Relaxed structures: LaSi

One point defect at a time was put into LaSi: Si vacancy; La vacancy. The perfect cell has 32 atoms. Its lattice was held, and the atoms relaxed.

LaSi (Pnma), relaxed in r2SCAN+D3(BJ)-ATM:
{"group": "Pnma", "cell": {"a": 8.462, "b": 3.992, "c": 6.045}, "sites": [["La", "4c", 0.1795, 0.75, 0.8876], ["Si", "4c", 0.0332, 0.75, 0.3839]]}

A neutral Si vacancy in LaSi (Pnma), 32-atom cell, relaxed in r2SCAN:
31
Lattice="0 8.0235 6.0709 0 -8.0235 6.0709 8.4976 0 -6.0709" pbc="T T T"
Si 8.205 -0.992 -3.725
La 6.926 -4.978 -0.718
Si 4.51 -2.945 -0.66
La 6.973 -0.975 -0.695
Si 4.534 1.003 -0.718
La 6.973 2.981 -0.695
Si 3.96 -0.946 0.714
La 1.499 1.003 0.672
Si 3.96 2.951 0.714
La 5.729 -7.021 2.271
Si 8.205 -5.025 2.346
Si 8.242 -1.012 2.338
La 5.844 1.003 2.28
Si 8.242 3.018 2.338
La 5.771 -2.978 2.36
La 5.771 4.984 2.36
La 2.725 -5.02 3.71
Si 0.297 -2.995 3.739
Si 0.327 1.003 3.743
Si 0.297 5.001 3.739
La 2.725 7.025 3.71
La 2.745 -1.011 3.751
La 2.745 3.016 3.751
Si 4.51 -3.072 5.411
La 6.926 -1.04 5.353
La 1.522 -3.044 6.757
Si 3.956 -1.125 6.785
La 1.585 1.003 6.778
Si 3.956 3.131 6.785
La 1.522 5.05 6.757
Si 0.253 1.003 9.822

A neutral Si vacancy in LaSi (Pnma), 32-atom cell, relaxed in r2SCAN+D3(BJ)-ATM:
31
Lattice="0 7.9846 6.0447 0 -7.9846 6.0447 8.4624 0 -6.0447" pbc="T T T"
Si 8.171 -0.988 -3.709
La 6.894 -4.962 -0.713
Si 4.491 -2.934 -0.66
La 6.947 -0.974 -0.686
Si 4.517 0.998 -0.715
La 6.947 2.971 -0.686
Si 3.943 -0.94 0.712
La 1.49 0.998 0.663
Si 3.943 2.936 0.712
La 5.706 -6.987 2.259
Si 8.171 -5 2.335
Si 8.207 -1.007 2.328
La 5.813 0.998 2.281
Si 8.207 3.003 2.328
La 5.746 -2.967 2.351
La 5.746 4.964 2.351
La 2.719 -4.994 3.69
Si 0.298 -2.98 3.727
La 2.738 -0.997 3.735
Si 0.32 0.998 3.728
La 2.738 2.993 3.735
Si 0.298 4.977 3.727
La 2.719 6.991 3.69
La 6.894 -1.026 5.332
Si 4.491 -3.055 5.384
La 1.514 -3.03 6.725
La 1.573 0.998 6.743
La 1.514 5.027 6.725
Si 3.939 -1.114 6.753
Si 3.939 3.11 6.753
Si 0.255 0.998 9.779

A neutral La vacancy in LaSi (Pnma), 32-atom cell, relaxed in r2SCAN:
31
Lattice="0 8.0235 6.0709 0 -8.0235 6.0709 8.4976 0 -6.0709" pbc="T T T"
Si 8.206 -1.001 -3.725
La 6.923 -5.055 -0.77
Si 4.47 1.003 -0.753
Si 4.522 -3.015 -0.721
La 6.938 -0.97 -0.603
La 6.938 2.976 -0.603
Si 3.982 -0.999 0.654
La 1.474 1.003 0.655
Si 3.982 3.005 0.654
Si 8.206 -5.017 2.346
La 5.787 -2.997 2.336
La 5.787 5.003 2.336
La 5.778 -7.021 2.364
Si 8.263 -1.023 2.387
Si 8.263 3.029 2.387
La 2.733 -4.989 3.712
La 2.774 -0.952 3.678
La 2.774 2.958 3.678
La 2.733 6.995 3.712
Si 0.29 -2.976 3.765
Si 0.286 1.003 3.774
Si 0.29 4.982 3.765
Si 4.522 -3.002 5.35
La 6.923 -0.962 5.301
Si 4.492 1.003 5.466
La 1.522 -3.012 6.755
Si 3.968 -1.014 6.783
La 1.555 1.003 6.767
Si 3.968 3.02 6.783
La 1.522 5.018 6.755
Si 0.313 1.003 9.797

A neutral La vacancy in LaSi (Pnma), 32-atom cell, relaxed in r2SCAN+D3(BJ)-ATM:
31
Lattice="0 7.9846 6.0447 0 -7.9846 6.0447 8.4624 0 -6.0447" pbc="T T T"
Si 8.17 -0.996 -3.712
La 6.896 -5.029 -0.763
Si 4.503 -2.996 -0.717
Si 4.455 0.998 -0.749
La 6.914 -0.963 -0.597
La 6.914 2.959 -0.597
La 1.465 0.998 0.649
Si 3.967 -0.99 0.655
Si 3.967 2.986 0.655
Si 8.17 -4.993 2.333
La 5.76 -2.978 2.33
La 5.76 4.974 2.33
La 5.751 -6.987 2.357
Si 8.224 -1.016 2.377
Si 8.224 3.013 2.377
La 2.721 -4.97 3.692
Si 0.29 -2.962 3.749
La 2.768 -0.948 3.656
La 2.768 2.944 3.656
Si 0.29 4.958 3.749
La 2.721 6.966 3.692
Si 0.287 0.998 3.76
Si 4.503 -2.993 5.328
La 6.896 -0.959 5.282
Si 4.476 0.998 5.436
La 1.513 -2.999 6.724
La 1.548 0.998 6.736
La 1.513 4.995 6.724
Si 3.952 -1.01 6.753
Si 3.952 3.007 6.753
Si 0.307 0.998 9.757
